Relaxed structures: HgZnSeTe

In HgZnSeTe, one Zn atom in 8 (next to 4 Se) was replaced by Li, Ga or Au. All runs used one cell of 32 atoms, in which the atoms and the lattice relaxed.

HgZnSeTe (P-4m2), relaxed in r2SCAN+D3(BJ)-ATM:
{"group": "P-4m2", "cell": {"a": 4.312, "c": 12.222}, "sites": [["Hg", "2e", 0, 0, 0.2687], ["Se", "2g", 0, 0.5, 0.398], ["Te", "2g", 0, 0.5, 0.8771], ["Zn", "1b", 0.5, 0.5, 0], ["Zn", "1c", 0.5, 0.5, 0.5]]}

Li substituting for Zn (next to 4 Se) in HgZnSeTe (P-4m2), 1 in 8, relaxed in r2SCAN:
{"group": "I-4m2", "cell": {"a": 8.637, "c": 24.666}, "sites": [["Hg", "16j", 0.2456, 0.2461, 0.6359], ["Li", "2c", 0, 0.5, 0.25], ["Se", "8i", 0, 0.2447, 0.3014], ["Se", "8i", 0, 0.2502, 0.8015], ["Te", "8i", 0, 0.248, 0.0628], ["Te", "8i", 0, 0.2525, 0.56], ["Zn", "2a", 0, 0, 0], ["Zn", "2b", 0, 0, 0.5], ["Zn", "2d", 0, 0.5, 0.75], ["Zn", "4e", 0, 0, 0.2526], ["Zn", "4f", 0, 0.5, 0.0026]]}

Li substituting for Zn (next to 4 Se) in HgZnSeTe (P-4m2), 1 in 8, relaxed in PBEsol:
{"group": "I-4m2", "cell": {"a": 8.574, "c": 24.429}, "sites": [["Hg", "16j", 0.2458, 0.2463, 0.6357], ["Li", "2c", 0, 0.5, 0.25], ["Se", "8i", 0, 0.2454, 0.3014], ["Se", "8i", 0, 0.25, 0.8017], ["Te", "8i", 0, 0.2481, 0.0628], ["Te", "8i", 0, 0.2525, 0.5602], ["Zn", "2a", 0, 0, 0], ["Zn", "2b", 0, 0, 0.5], ["Zn", "2d", 0, 0.5, 0.75], ["Zn", "4e", 0, 0, 0.2527], ["Zn", "4f", 0, 0.5, 0.0026]]}

Li substituting for Zn (next to 4 Se) in HgZnSeTe (P-4m2), 1 in 8, relaxed in r2SCAN+D3(BJ)-ATM:
{"group": "I-4m2", "cell": {"a": 8.596, "c": 24.548}, "sites": [["Hg", "16j", 0.2457, 0.2458, 0.636], ["Li", "2c", 0, 0.5, 0.25], ["Se", "8i", 0, 0.2454, 0.301], ["Se", "8i", 0, 0.2502, 0.8015], ["Te", "8i", 0, 0.248, 0.0628], ["Te", "8i", 0, 0.2525, 0.5601], ["Zn", "2a", 0, 0, 0], ["Zn", "2b", 0, 0, 0.5], ["Zn", "2d", 0, 0.5, 0.75], ["Zn", "4e", 0, 0, 0.2524], ["Zn", "4f", 0, 0.5, 0.0026]]}

Ga substituting for Zn (next to 4 Se) in HgZnSeTe (P-4m2), 1 in 8, relaxed in r2SCAN:
{"group": "I-4m2", "cell": {"a": 8.691, "c": 24.689}, "sites": [["Ga", "2c", 0, 0.5, 0.25], ["Hg", "16j", 0.2453, 0.2511, 0.8666], ["Se", "8i", 0, 0.2492, 0.3026], ["Se", "8i", 0, 0.2496, 0.8005], ["Te", "8i", 0, 0.2491, 0.0616], ["Te", "8i", 0, 0.2509, 0.5605], ["Zn", "2a", 0, 0, 0], ["Zn", "2b", 0, 0, 0.5], ["Zn", "2d", 0, 0.5, 0.75], ["Zn", "4e", 0, 0, 0.2505], ["Zn", "4f", 0, 0.5, 0.0009]]}

Ga substituting for Zn (next to 4 Se) in HgZnSeTe (P-4m2), 1 in 8, relaxed in PBEsol:
{"group": "I-4m2", "cell": {"a": 8.633, "c": 24.435}, "sites": [["Ga", "2c", 0, 0.5, 0.25], ["Hg", "16j", 0.2456, 0.251, 0.8666], ["Se", "8i", 0, 0.2479, 0.3031], ["Se", "8i", 0, 0.2497, 0.8008], ["Te", "8i", 0, 0.2491, 0.0616], ["Te", "8i", 0, 0.2509, 0.5606], ["Zn", "2a", 0, 0, 0], ["Zn", "2b", 0, 0, 0.5], ["Zn", "2d", 0, 0.5, 0.75], ["Zn", "4e", 0, 0, 0.2505], ["Zn", "4f", 0, 0.5, 0.0009]]}

Ga substituting for Zn (next to 4 Se) in HgZnSeTe (P-4m2), 1 in 8, relaxed in r2SCAN+D3(BJ)-ATM:
{"group": "I-4m2", "cell": {"a": 8.651, "c": 24.584}, "sites": [["Ga", "2c", 0, 0.5, 0.25], ["Hg", "16j", 0.2452, 0.2509, 0.8665], ["Se", "8i", 0, 0.2495, 0.8004], ["Se", "8i", 0, 0.2496, 0.3025], ["Te", "8i", 0, 0.2492, 0.0615], ["Te", "8i", 0, 0.2507, 0.5606], ["Zn", "2a", 0, 0, 0], ["Zn", "2b", 0, 0, 0.5], ["Zn", "2d", 0, 0.5, 0.75], ["Zn", "4e", 0, 0, 0.2505], ["Zn", "4f", 0, 0.5, 0.0008]]}

Au substituting for Zn (next to 4 Se) in HgZnSeTe (P-4m2), 1 in 8, spin-polarized, relaxed in r2SCAN:
{"group": "I-4m2", "cell": {"a": 8.719, "c": 24.386}, "sites": [["Au", "2c", 0, 0.5, 0.25], ["Hg", "16j", 0.2469, 0.2492, 0.6348], ["Se", "8i", 0, 0.2399, 0.3018], ["Se", "8i", 0, 0.2509, 0.8015], ["Te", "8i", 0, 0.249, 0.0626], ["Te", "8i", 0, 0.2515, 0.5602], ["Zn", "2a", 0, 0, 0], ["Zn", "2b", 0, 0, 0.5], ["Zn", "2d", 0, 0.5, 0.75], ["Zn", "4e", 0, 0, 0.2499], ["Zn", "4f", 0, 0.5, 0.002]]}

Au substituting for Zn (next to 4 Se) in HgZnSeTe (P-4m2), 1 in 8, spin-polarized, relaxed in PBEsol:
{"group": "I-4m2", "cell": {"a": 8.596, "c": 24.486}, "sites": [["Au", "2c", 0, 0.5, 0.25], ["Hg", "16j", 0.2455, 0.2498, 0.6344], ["Se", "8i", 0, 0.2424, 0.3032], ["Se", "8i", 0, 0.2502, 0.8016], ["Te", "8i", 0, 0.2477, 0.063], ["Te", "8i", 0, 0.253, 0.5595], ["Zn", "2a", 0, 0, 0], ["Zn", "2b", 0, 0, 0.5], ["Zn", "2d", 0, 0.5, 0.75], ["Zn", "4e", 0, 0, 0.251], ["Zn", "4f", 0, 0.5, 0.0032]]}

Au substituting for Zn (next to 4 Se) in HgZnSeTe (P-4m2), 1 in 8, spin-polarized, relaxed in r2SCAN+D3(BJ)-ATM:
{"group": "I-4m2", "cell": {"a": 8.669, "c": 24.336}, "sites": [["Au", "2c", 0, 0.5, 0.25], ["Hg", "16j", 0.2464, 0.2492, 0.6348], ["Se", "8i", 0, 0.2399, 0.302], ["Se", "8i", 0, 0.2509, 0.8014], ["Te", "8i", 0, 0.2486, 0.0628], ["Te", "8i", 0, 0.252, 0.5599], ["Zn", "2a", 0, 0, 0], ["Zn", "2b", 0, 0, 0.5], ["Zn", "2d", 0, 0.5, 0.75], ["Zn", "4e", 0, 0, 0.2499], ["Zn", "4f", 0, 0.5, 0.0024]]}
